Relaxed structures: N

Hydrostatic pressure was applied to N. The atoms and the lattice relaxed at each pressure.

N (R-3c), relaxed in HSE06+D3 (VASP) (doubtful: two programs disagree under rev-vdW-DF2):
{"group": "R-3c", "cell": {"a": 9.503, "c": 12.913}, "sites": [["N", "12c", 0, 0, 0.0426], ["N", "36f", 0.0551, 0.2663, 0.2258]]}

N (R-3c), relaxed in r2SCAN+D3(BJ) (VASP) (doubtful: two programs disagree under rev-vdW-DF2):
{"group": "R-3c", "cell": {"a": 9.209, "c": 12.518}, "sites": [["N", "12c", 0, 0, 0.0442], ["N", "36f", 0.057, 0.2684, 0.2248]]}

N (R-3c), relaxed in optPBE-vdW (VASP) (doubtful: the pseudopotential, basis or grid may have caused an error):
{"group": "R-3c", "cell": {"a": 9.378, "c": 12.704}, "sites": [["N", "12c", 0, 0, 0.0438], ["N", "36f", 0.055, 0.2684, 0.2239]]}

N (R-3c), relaxed in LDA (SIESTA):
{"group": "R-3c", "cell": {"a": 8.427, "c": 12.061}, "sites": [["N", "12c", 0, 0, 0.0467], ["N", "36f", 0.0557, 0.2643, 0.2176]]}

N (R-3c), at 0.5 GPa, relaxed in HSE06+D3 (VASP) (doubtful: two programs disagree under rev-vdW-DF2):
{"group": "R-3c", "cell": {"a": 9.174, "c": 12.604}, "sites": [["N", "12c", 0, 0, 0.0437], ["N", "36f", 0.0541, 0.2662, 0.2227]]}

N (R-3c), at 0.5 GPa, relaxed in rev-vdW-DF2 (VASP) (doubtful: two programs disagree under rev-vdW-DF2):
{"group": "R-3c", "cell": {"a": 9.088, "c": 12.398}, "sites": [["N", "12c", 0, 0, 0.0448], ["N", "36f", 0.0565, 0.2679, 0.2232]]}

N (R-3c), at 0.5 GPa, relaxed in r2SCAN+D3(BJ) (VASP) (doubtful: two programs disagree under rev-vdW-DF2):
{"group": "R-3c", "cell": {"a": 8.925, "c": 12.286}, "sites": [["N", "12c", 0, 0, 0.045], ["N", "36f", 0.0574, 0.2679, 0.2231]]}

N (R-3c), at 0.5 GPa, relaxed in optPBE-vdW (VASP) (doubtful: the pseudopotential, basis or grid may have caused an error):
{"group": "R-3c", "cell": {"a": 9.123, "c": 12.451}, "sites": [["N", "12c", 0, 0, 0.0446], ["N", "36f", 0.0557, 0.2682, 0.2227]]}

N (R-3c), at 1 GPa, relaxed in HSE06+D3 (VASP) (doubtful: two programs disagree under rev-vdW-DF2):
{"group": "R-3c", "cell": {"a": 8.993, "c": 12.341}, "sites": [["N", "12c", 0, 0, 0.0446], ["N", "36f", 0.055, 0.2668, 0.222]]}

N (R-3c), at 1 GPa, relaxed in rev-vdW-DF2 (VASP) (doubtful: two programs disagree under rev-vdW-DF2):
{"group": "R-3c", "cell": {"a": 8.884, "c": 12.188}, "sites": [["N", "12c", 0, 0, 0.0455], ["N", "36f", 0.0572, 0.2678, 0.2222]]}

N (R-3c), at 1 GPa, relaxed in r2SCAN+D3(BJ) (VASP) (doubtful: two programs disagree under rev-vdW-DF2):
{"group": "R-3c", "cell": {"a": 8.762, "c": 12.097}, "sites": [["N", "12c", 0, 0, 0.0457], ["N", "36f", 0.0582, 0.2678, 0.2224]]}

N (R-3c), at 1 GPa, relaxed in optPBE-vdW (VASP) (doubtful: the pseudopotential, basis or grid may have caused an error):
{"group": "R-3c", "cell": {"a": 8.941, "c": 12.278}, "sites": [["N", "12c", 0, 0, 0.0453], ["N", "36f", 0.0561, 0.268, 0.2217]]}

N (R-3c), at 1 GPa, relaxed in LDA (SIESTA):
{"group": "R-3c", "cell": {"a": 8.178, "c": 11.924}, "sites": [["N", "12c", 0, 0, 0.0473], ["N", "36f", 0.0529, 0.2639, 0.2146]]}

N (R-3c), at 2 GPa, relaxed in HSE06+D3 (VASP) (doubtful: the pseudopotential, basis or grid may have caused an error):
{"group": "R-3c", "cell": {"a": 8.729, "c": 12.039}, "sites": [["N", "12c", 0, 0, 0.0457], ["N", "36f", 0.0556, 0.2672, 0.2204]]}

N (R-3c), at 2 GPa, relaxed in rev-vdW-DF2 (VASP) (doubtful: the pseudopotential, basis or grid may have caused an error):
{"group": "R-3c", "cell": {"a": 8.613, "c": 11.894}, "sites": [["N", "12c", 0, 0, 0.0466], ["N", "36f", 0.0579, 0.2679, 0.2206]]}

N (R-3c), at 2 GPa, relaxed in r2SCAN+D3(BJ) (VASP) (doubtful: the pseudopotential, basis or grid may have caused an error):
{"group": "R-3c", "cell": {"a": 8.533, "c": 11.801}, "sites": [["N", "12c", 0, 0, 0.0468], ["N", "36f", 0.0589, 0.2685, 0.221]]}

N (R-3c), at 2 GPa, relaxed in optPBE-vdW (VASP) (doubtful: the pseudopotential, basis or grid may have caused an error):
{"group": "R-3c", "cell": {"a": 8.671, "c": 12.074}, "sites": [["N", "12c", 0, 0, 0.046], ["N", "36f", 0.0558, 0.2675, 0.2197]]}
